Relaxed structures: AgHgF6

One point defect at a time was put into AgHgF6: Hg vacancy; F interstitial. The perfect cell has 32 atoms. Its lattice was held, and the atoms relaxed.

AgHgF6 (P-1), relaxed in r2SCAN:
{"group": "P-1", "cell": {"a": 5.559, "b": 5.633, "c": 5.639, "alpha": 64.05, "beta": 63.67, "gamma": 63.67}, "sites": [["Ag", "1a", 0, 0, 0], ["F", "2i", 0.1815, 0.7172, 0.3045], ["F", "2i", 0.2257, 0.2262, 0.8946], ["F", "2i", 0.3151, 0.7885, 0.719], ["Hg", "1h", 0.5, 0.5, 0.5]]}

A neutral Hg vacancy in AgHgF6 (P-1), 32-atom cell, relaxed in r2SCAN:
{"group": "P-1", "cell": {"a": 8.161, "b": 8.164, "c": 9.557, "alpha": 110.92, "beta": 110.83, "gamma": 94.15}, "sites": [["Ag", "1f", 0.5, 0, 0.5], ["Ag", "1g", 0, 0.5, 0.5], ["Ag", "2i", 0.2546, 0.2537, 0.0059], ["F", "2i", 0.0307, 0.2825, 0.0541], ["F", "2i", 0.0777, 0.3293, 0.5839], ["F", "2i", 0.1072, 0.1091, 0.7867], ["F", "2i", 0.1418, 0.6864, 0.7149], ["F", "2i", 0.2081, 0.5117, 0.4463], ["F", "2i", 0.2396, 0.4827, 0.9646], ["F", "2i", 0.2695, 0.0293, 0.0558], ["F", "2i", 0.3177, 0.8438, 0.2872], ["F", "2i", 0.3425, 0.9805, 0.6003], ["F", "2i", 0.4146, 0.4082, 0.2353], ["F", "2i", 0.4251, 0.2117, 0.473], ["F", "2i", 0.4811, 0.2266, 0.9635], ["Hg", "1h", 0.5, 0.5, 0.5], ["Hg", "2i", 0.2474, 0.7527, 0.0009]]}

A neutral Hg vacancy in AgHgF6 (P-1), 32-atom cell, relaxed in PBEsol:
{"group": "P-1", "cell": {"a": 8.227, "b": 8.304, "c": 9.92, "alpha": 113.24, "beta": 112.86, "gamma": 91.52}, "sites": [["Ag", "1f", 0.5, 0, 0.5], ["Ag", "1g", 0, 0.5, 0.5], ["Ag", "2i", 0.247, 0.246, 0.9949], ["F", "2i", 0.0147, 0.719, 0.4693], ["F", "2i", 0.0157, 0.2618, 0.0262], ["F", "2i", 0.0931, 0.1013, 0.7615], ["F", "2i", 0.1749, 0.6324, 0.7256], ["F", "2i", 0.1856, 0.438, 0.4354], ["F", "2i", 0.2325, 0.4777, 0.9669], ["F", "2i", 0.2594, 0.0107, 0.0166], ["F", "2i", 0.2801, 0.0544, 0.5276], ["F", "2i", 0.3517, 0.8233, 0.278], ["F", "2i", 0.3895, 0.3798, 0.2182], ["F", "2i", 0.4735, 0.2287, 0.9552], ["F", "2i", 0.4998, 0.1727, 0.4213], ["Hg", "1b", 0, 0, 0.5], ["Hg", "2i", 0.2523, 0.7487, 0.002]]}

A neutral F interstitial in AgHgF6 (P-1), 32-atom cell, relaxed in r2SCAN:
33
Lattice="5.6391 3.2695 -4.9157 0.4113 -6.5434 -4.8602 -8.2445 -1.2985 -4.6553" pbc="T T T"
F -1.34 -3.569 -13.098
F -0.762 -1.834 -11.141
F 0.187 -4.634 -11.025
F -3.471 -2.634 -10.985
F 2.136 -2.625 -10.792
Ag 0.499 -3.116 -9.858
Ag -5.2 -3.009 -9.535
Ag -2.474 1.694 -9.442
F -1.186 -3.548 -9.02
F 1.616 -4.585 -8.588
F 0.823 -1.641 -8.616
F -4.178 -4.332 -8.467
F 4.637 -3.755 -8.498
F -1.558 0.192 -8.503
F -4.72 -1.588 -8.303
Hg -2.379 -4.373 -7.219
Hg 0.198 -0.053 -7.168
F -0.738 -3.457 -6.356
F 2.523 -3.125 -6.099
F 5.012 1.734 -5.998
F 1.99 -0.419 -5.93
F -3.365 -2.757 -5.769
F -4.015 -0.005 -5.758
F -6.597 -1.347 -5.724
F -1.268 -0.892 -5.733
F -0.273 -5.332 -5.604
Ag -2.789 -1.346 -4.589
F 1.153 -2.093 -3.687
F -1.543 -2.777 -3.503
F -4.284 -1.794 -3.428
F -2.285 0.103 -3.41
Hg 0.147 -3.363 -2.566
Hg 2.703 1.544 -2.426

A neutral F interstitial in AgHgF6 (P-1), 32-atom cell, relaxed in PBEsol:
33
Lattice="5.7691 3.4006 -4.7782 0.1843 -6.6887 -4.9177 -8.542 -1.5698 -4.7943" pbc="T T T"
F -1.966 -3.887 -12.898
F 0.074 -4.758 -11.06
F -1.039 -2.059 -11.098
F -3.871 -2.606 -10.783
F 1.883 -2.611 -10.723
Ag 0.264 -3.255 -9.834
Ag -2.568 1.584 -9.397
F -1.416 -3.849 -9.066
F -4.516 -4.607 -8.587
F 4.495 -3.992 -8.637
F 1.447 -4.622 -8.546
F 0.477 -1.815 -8.522
F -1.643 0.067 -8.447
F -5.358 -1.881 -8.323
Hg -2.783 -4.581 -7.389
Hg 5.792 -0.044 -7.327
Hg 0.085 -0.047 -7.179
F -1.137 -3.842 -6.443
F 2.648 -3.117 -6.218
F -3.534 -2.902 -5.861
F 1.777 -0.472 -5.941
F -4.154 -0.197 -5.915
F -1.387 -1.06 -5.823
F -0.462 -5.48 -5.629
F -6.699 -1.334 -5.552
Ag 2.922 -1.72 -4.873
Ag -2.931 -1.492 -4.689
F 1.128 -2.435 -3.878
F -1.651 -2.823 -3.538
F -4.43 -1.96 -3.529
F -2.461 -0.017 -3.525
Hg 2.798 1.623 -2.374
F -0.243 -1.437 -1.253
